Computed properties of Rb2LiInCl6 (R-3m)

Rb2LiInCl6 was modelled from Cs2LiInCl6 (R-3m) by replacing Cs by Rb.

The geometry is from r2SCAN (VASP, 520 eV cutoff) under symmetry constraints. Single-point runs followed with the hybrid HSE06@PBE (GPAW). Values from PBEsol (VASP) and the machine-learned potential SevenNet-0 follow a separate relaxation.

Computing times, on virtual CPUs of a shared Intel Xeon server
Method | k-points | One run
r2SCAN (VASP) | 4×4×4 | not given
r2SCAN (GPAW) | 4×4×4 | 22 min on 8 CPUs
PBEsol (VASP) | 4×4×4 | not given
r2SCAN+D3(BJ) (GPAW) | 4×4×4 | 23 min on 8 CPUs
HSE06@PBE (GPAW) | 2×2×2 | 4.6 min on 6 CPUs
SevenNet-0 | n/a | under 1 s on 1 CPU
One run is the wall time to compute the 20-atom cell from scratch, at fixed geometry with those k-points, plus any analysis of its bands, orbitals and charges, which differs between methods.

data_Rb2LiInCl6
_symmetry_space_group_name_H-M 'R-3m'
_symmetry_Int_Tables_number 166
_cell_length_a 7.168
_cell_length_b 7.168
_cell_length_c 35.921
_cell_angle_alpha 90
_cell_angle_beta 90
_cell_angle_gamma 120
loop_
_atom_site_label
_atom_site_fract_x
_atom_site_fract_y
_atom_site_fract_z
Li1 0 0 0.4128
Cl1 0.1651 0.3302 0.0406
Cl2 0.0079 0.504 0.1247
In1 0 0 0
In2 0 0 0.5
Rb1 0 0 0.1257
Rb2 0 0 0.2912

Property | Method and value
Band gap (eV) | r2SCAN gives 4.02, HSE06@PBE gives 4.76, PBEsol gives 3.34
Formation energy (eV/atom) | r2SCAN gives −1.915, PBEsol gives −1.683, SevenNet-0 gives −1.708
Volume per atom (Å³) | r2SCAN gives 26.64, PBEsol gives 26.15, SevenNet-0 gives 28.06
Harmonic-mean electron mass (m_e) | r2SCAN gives 0.809, PBEsol gives 0.681
Harmonic-mean hole mass (m_e) | r2SCAN gives 1.57, PBEsol gives 1.48

In r2SCAN the gap is direct; the valence edge is mainly Cl p; the conduction edge is mainly In s and Cl p.

At 0 K, SevenNet-0 finds it unstable, with imaginary vibration at the zone centre (down to 26i cm⁻¹).